Cubic Zr4GeC3 from first principles

This crystal was modelled from SiC (F-43m) by replacing Si by Sn, then replacing 25% of the C by Ge in an ordered pattern, then replacing Sn by Zr.

VASP relaxed the cell in PBE, with PBE PAW potentials (C, Ge_d, Zr_sv), a 520 eV cutoff, Gaussian smearing of 0.1 eV. A copy was also relaxed with the machine-learned potential PET-MAD-S 1.6.

Computing times, on virtual CPUs of a shared server
Method | k-points | One run
PBE (VASP) | 8×8×8 | 2.7 min on 2 CPUs
r2SCAN (VASP) | 8×8×8 | 6.6 min on 2 CPUs
PET-MAD-S 1.6 | n/a | under 1 s on 1 CPU
One run is the wall time to compute the 8-atom cell from scratch, at fixed geometry with those k-points, plus any analysis of its bands, orbitals and charges, which differs between methods.

The formation energy's elemental references include diamond-cubic C.

The crystal is cubic, P-43m (No. 215), with a = 5.331 Å. Its sites are Ge 1a (0, 0, 0); C 3c (0, 1/2, 1/2); Zr 4e (0.280, 0.280, 0.280). Zr has 3 C at 2.23 and 1 Ge at 2.59 Å.

Method | Formation energy (eV/atom) | Volume per atom (Å³) | Bulk modulus (GPa)
PBE | −0.120 | 18.94 | n/a
PET-MAD-S 1.6 | −0.241 | 18.75 | 131

It has no band gap in PBE.

At 0 K, PET-MAD-S 1.6 finds no imaginary vibration in a supercell of 64 atoms.